Relaxed structures: Bi2Se3

Sheets with different numbers of (0001) layers were taken from layered Bi2Se3, stacked as in the bulk. Each sheet stands free in vacuum, and its atoms and in-plane lattice relaxed.

A sheet of Bi2Se3 (R-3m), 3 layers, relaxed in PBE+D3(BJ) (VASP):
15
Lattice="4.1364 0 0 -2.0682 3.5822 0 0 0 38.9393" pbc="T T F"
Se 2.068 1.194 6.451
Bi 0 2.388 8.025
Se 0 0 9.961
Bi 2.068 1.194 11.884
Se 0 2.388 13.467
Se 0 0 15.965
Bi 2.068 1.194 17.544
Se 0 2.388 19.47
Bi 0 0 21.395
Se 2.068 1.194 22.974
Se 0 2.388 25.473
Bi 0 0 27.055
Se 2.068 1.194 28.979
Bi 0 2.388 30.914
Se 0 0 32.488
